Crystal record: Ba3SrCl4Br4 (I4mm)

Ba3SrCl4Br4 was derived from SrClBr (P4/nmm) by replacing 75% of the Sr by Ba in an ordered pattern.

Method
The geometry is from r2SCAN (our DFT code, 500 eV cutoff) under symmetry constraints. Single-point runs followed with the hybrid HSE06 (our DFT code). Values from PBEsol (our DFT code) follow a separate relaxation.

Computing times, on virtual CPUs of a shared AMD EPYC server
Method | k-points | One run
r2SCAN (our DFT code) | 4×4×4 | 73 s on 1 CPU
PBEsol (our DFT code) | 4×4×4 | 45 s on 1 CPU
TPSS (VASP) | 4×4×4 | not given
HSE06 (our DFT code) | 2×2×2 | 52 s on 1 CPU
One run is the wall time to compute the 12-atom cell from scratch, at fixed geometry with those k-points, plus any analysis of its bands, orbitals and charges, which differs between methods.

The formation energy's elemental references include the Br2 molecule.

Properties
Property | Method and value
Band gap (eV) | r2SCAN gives 4.90, HSE06 gives 5.58, PBEsol gives 4.35
Formation energy (eV/atom) | r2SCAN gives −2.769, PBEsol gives −2.497
Volume per atom (Å³) | r2SCAN gives 34.51, PBEsol gives 32.94
Mean static permittivity | r2SCAN gives 7.6, PBEsol gives 8.1
Bulk modulus (GPa) | PBEsol gives 32
Harmonic-mean electron mass (m_e) | r2SCAN gives 0.779

In r2SCAN the gap is direct in this ordered cell; the valence edge is mainly Br p; the conduction edge is mainly Ba d.

Stability
At 0 K, r2SCAN finds no imaginary vibration at the zone centre. Its r2SCAN energy of mixing from SrClBr and BaClBr in the P4/nmm structure is +5 meV/atom.

Structure
The crystal is tetragonal (I4mm). Its primitive cell in fractional coordinates:
a, b, c = 7.46, 7.46, 9.121 Å; α, β, γ = 114.14°, 114.14°, 90°
Cl 0.2461 0.2588 0.505
Cl 0.7588 0.7461 0.505
Cl 0.2461 0.7461 0.505
Cl 0.7588 0.2588 0.505
Br 0.002 0.993 0.995
Br 0.493 0.502 0.995
Br 0.002 0.502 0.995
Br 0.493 0.993 0.995
Ba 0.8818 0.8818 0.2636
Ba 0.3818 0.3818 0.2636
Ba 0.6183 0.1183 0.7366
Sr 0.1181 0.6181 0.7362